Co2Pt2Ni3 (Cm)

Co2Pt2Ni3 was built from Co2Pd2Ni3 (Cm; itself made from Ni by substitution) by replacing Pd by Pt.

How was it computed?
Our DFT code relaxed the cell in r2SCAN, with our DFT code's soft PAW datasets, plane waves to 500 eV, Gaussian smearing of 0.1 eV. A copy was also relaxed with the hybrid HSE06 (our DFT code) and PBEsol (our DFT code).

Computing times, on virtual CPUs of a shared AMD EPYC server
Method | k-points | One run
r2SCAN (our DFT code) | 11×11×7 | 4.5 min on 4 CPUs
r2SCAN (VASP) | 11×11×7 | not given
PBEsol (our DFT code) | 11×11×7 | 2.2 min on 2 CPUs
r2SCAN+rVV10 (our DFT code) | 11×11×7 | 4.2 min on 2 CPUs
HISS (our DFT code) | 9×9×6 | 8.5 min on 12 CPUs
HSE06 (our DFT code) | 9×9×6 | 2.3 min on 16 CPUs
PBEsol+DMFT (w2dynamics) | 10×10×6 | not given
One run is the wall time to compute the 7-atom cell from scratch, at fixed geometry with those k-points, plus any analysis of its bands, orbitals and charges, which differs between methods. DMFT's k-points and times are for primitive cells, which can have fewer atoms, and one run covers its bands and all the iterations of its loop.

r2SCAN tends to overstate a metal's moments. HSE06 tends to make a metal's bands too wide and its moments too large, so a GGA is often nearer to measurement. The density of states is a broadened average over interpolated bands, and can be 20% or more from the value at the Fermi level itself. Bulk Co2Pt2Ni3 was computed with parallel spins. At its relaxed geometry under PBEsol, the lower of two antiparallel starts ends about 50 meV per magnetic atom higher, and no other order was tried.

What does the calculation predict?
Property | r2SCAN | HSE06 | PBEsol
Formation energy (eV/atom) | −0.099 | −0.329 | −0.065
Spin moment per atom (μB) | 1.00 | 1.09 | 0.90
Volume per atom (Å³) | 12.15 | 13.00 | 11.87
Density of states at E_F (states/eV per atom) | 0.87 | 0.29 | 1.09

It has no band gap in r2SCAN, and the states at the Fermi level are mainly Ni d and Co d. It has none in HISS or HSE06 either. Dynamical mean-field theory (PBEsol+DMFT in w2dynamics; U = 7.3 eV and J = 0.88 eV on Co d; U = 8.5 eV and J = 0.93 eV on Ni d) describes the paramagnet at 600 K. Such results depend on U and J. The paramagnet is a metal whose quasiparticles are damped, so its mass enhancement is rough. It has a mass enhancement of 2.8 and unscreened d moments of up to 1.4 μB.

What is known of its stability?
At 0 K, the machine-learned potential SevenNet-l3i5 finds no imaginary vibration in a supercell of 56 atoms.

Where are the atoms?
data_Co2Pt2Ni3
_symmetry_space_group_name_H-M 'Cm'
_symmetry_Int_Tables_number 8
_cell_length_a 8.105
_cell_length_b 3.665
_cell_length_c 5.792
_cell_angle_alpha 90
_cell_angle_beta 98.59
_cell_angle_gamma 90
loop_
_atom_site_label
_atom_site_fract_x
_atom_site_fract_y
_atom_site_fract_z
Co1 0.1431 0 0.4348
Co2 0.2821 0 0.8534
Ni1 0.5754 0 0.717
Ni2 0.7139 0 0.1424
Ni3 0.429 0 0.2827
Pt1 0.0012 0 0.0085
Pt2 0.8553 0 0.5611